Triclinic GaPO2Se2 from first principles

This crystal was derived from AlPS2Se2 (P1) by replacing Al by Ga, then replacing S by O.

The DFT code relaxed the cell in r2SCAN, with the DFT code's soft PAW datasets, plane waves to 500 eV, Gaussian smearing of 0.02 eV. That geometry also served for the hybrid HSE06. A copy was also relaxed with PBEsol.

Computing times, on virtual CPUs of a shared AMD EPYC server
Method | k-points | One run
r2SCAN | 5×5×6 | 1.7 min on 1 CPU
PBEsol | 5×5×6 | 47 s on 1 CPU
r2SCAN+D3(BJ)-ATM | 5×5×6 | 59 s on 1 CPU
HSE06 | 3×3×3 | 47 s on 1 CPU
One run is the wall time to compute the 6-atom cell from scratch, at fixed geometry with those k-points, plus any analysis of its bands, orbitals and charges, which differs between methods.

The formation energy's elemental references include orthorhombic P.

Property | r2SCAN | HSE06 | PBEsol
Band gap (eV) | 2.74 | 3.39 | 2.15
Formation energy (eV/atom) | −1.228 | n/a | −1.124
Volume per atom (Å³) | 21.32 | n/a | 20.84
Mean static permittivity | 7.1 | n/a | 8.1
Bulk modulus (GPa) | n/a | n/a | 23
Harmonic-mean electron mass (m_e) | n/a | n/a | 0.414

In r2SCAN the gap is indirect; the valence edge is mainly Se p.

At 0 K, r2SCAN finds no imaginary vibration at the zone centre.

The crystal is triclinic (P1). Its primitive cell in JSON:
{"lattice_angstrom": [[5.5424, -0.2954, 0.2675], [-0.3209, 5.6584, 0.2437], [-2.2896, -2.3707, 3.8671]], "species": ["Ga", "P", "O", "O", "Se", "Se"], "fractional": [[0.989, 0.9801, 0.9987], [0.2071, 0.7544, 0.4955], [0.1013, 0.7316, 0.7246], [0.9935, 0.8215, 0.2568], [0.341, 0.41, 0.2658], [0.598, 0.0958, 0.7565]]}

Ga has 2 O at 1.86 to 1.89 and 2 Se at 2.36 to 2.42 Å; P has 2 O at 1.53 to 1.54 and 2 Se at 2.21 to 2.24 Å.